Computed properties of RbLaPdO3 (Imm2)

RbLaPdO3 was modelled from RbLuPdO3 (Imm2; itself made from Sr2CuO3 by substitution) by replacing Lu by Dy, then replacing Dy by La.

VASP relaxed the cell in PBEsol, with PBE PAW potentials (O, Rb_sv, Pd, La), a 520 eV cutoff, Gaussian smearing of 0.1 eV. A copy was also relaxed with the machine-learned potential MACE-MPA-0.

Computing times, on virtual CPUs of a shared server
Method | k-points | One run
PBEsol (VASP) | 10×10×10 | 1.7 min on 8 CPUs
MACE-MPA-0 | n/a | under 1 s on 1 CPU
One run is the wall time to compute the 6-atom cell from scratch, at fixed geometry with those k-points, plus any analysis of its bands, orbitals and charges, which differs between methods.

A machine-learned potential finds that this structure, once disturbed, distorts and gains at least 7 meV per atom.

The crystal is orthorhombic, Imm2 (No. 44), with a = 3.704 Å, b = 4.008 Å, c = 12.627 Å. Its sites are O 2a (0, 0, 0.0226), 2b (1/2, 0, 0.3268), 2b (0, 1/2, 0.1505); Rb 2b (0, 1/2, 0.3573); Pd 2b (1/2, 0, 0.4912); La 2b (1/2, 0, 0.1516). La has 7 O at 2.21 to 2.73 Å.

Method | Band gap (eV) | Formation energy (eV/atom) | Volume per atom (Å³) | Harmonic-mean electron mass (m_e)
PBEsol | 0.87 | −1.922 | 15.62 | 0.480
MACE-MPA-0 | n/a | −1.942 | 16.42 | n/a

In PBEsol the gap is indirect; the valence edge is mainly Pd d and O p; the conduction edge is mainly Pd d and O p.

At 0 K, MACE-MPA-0 finds it unstable, with imaginary vibration at the zone centre (down to 100i cm⁻¹).